Relaxed structures: V4GaGe

In V4GaGe, every Ge atom was replaced by Si, Sn or Pb. Each began in the structure of V4GaGe, and the atoms and the lattice relaxed within its symmetry.

V4GaSi (P4/mmm), relaxed in HSE06:
{"group": "P4/mmm", "cell": {"a": 3.11, "c": 8.137}, "sites": [["Ga", "1a", 0, 0, 0], ["Si", "1d", 0.5, 0.5, 0.5], ["V", "2g", 0, 0, 0.3342], ["V", "2h", 0.5, 0.5, 0.1849]]}

V4GaSn (P4/mmm), relaxed in PBEsol:
{"group": "P4/mmm", "cell": {"a": 3.173, "c": 8.598}, "sites": [["Ga", "1a", 0, 0, 0], ["Sn", "1d", 0.5, 0.5, 0.5], ["V", "2g", 0, 0, 0.3054], ["V", "2h", 0.5, 0.5, 0.1728]]}

V4GaSn (P4/mmm), relaxed in HSE06:
{"group": "P4/mmm", "cell": {"a": 3.174, "c": 8.65}, "sites": [["Ga", "1a", 0, 0, 0], ["Sn", "1d", 0.5, 0.5, 0.5], ["V", "2g", 0, 0, 0.3053], ["V", "2h", 0.5, 0.5, 0.1756]]}

V4GaPb (P4/mmm), relaxed in HSE06:
{"group": "P4/mmm", "cell": {"a": 3.195, "c": 8.778}, "sites": [["Ga", "1a", 0, 0, 0], ["Pb", "1d", 0.5, 0.5, 0.5], ["V", "2g", 0, 0, 0.2976], ["V", "2h", 0.5, 0.5, 0.1712]]}

V4GaSn (P4/mmm), held on the lattice of V4GaGe, relaxed in r2SCAN:
{"group": "P4/mmm", "cell": {"a": 3.153, "c": 8.196}, "sites": [["Ga", "1a", 0, 0, 0], ["Sn", "1d", 0.5, 0.5, 0.5], ["V", "2g", 0, 0, 0.3105], ["V", "2h", 0.5, 0.5, 0.1685]]}

V4GaSn (P4/mmm), held on the lattice of V4GaGe, relaxed in PBEsol:
{"group": "P4/mmm", "cell": {"a": 3.133, "c": 8.156}, "sites": [["Ga", "1a", 0, 0, 0], ["Sn", "1d", 0.5, 0.5, 0.5], ["V", "2g", 0, 0, 0.31], ["V", "2h", 0.5, 0.5, 0.1686]]}

V4GaSn (P4/mmm), held on the lattice of V4GaGe, relaxed in HSE06:
{"group": "P4/mmm", "cell": {"a": 3.138, "c": 8.18}, "sites": [["Ga", "1a", 0, 0, 0], ["Sn", "1d", 0.5, 0.5, 0.5], ["V", "2g", 0, 0, 0.3092], ["V", "2h", 0.5, 0.5, 0.1712]]}
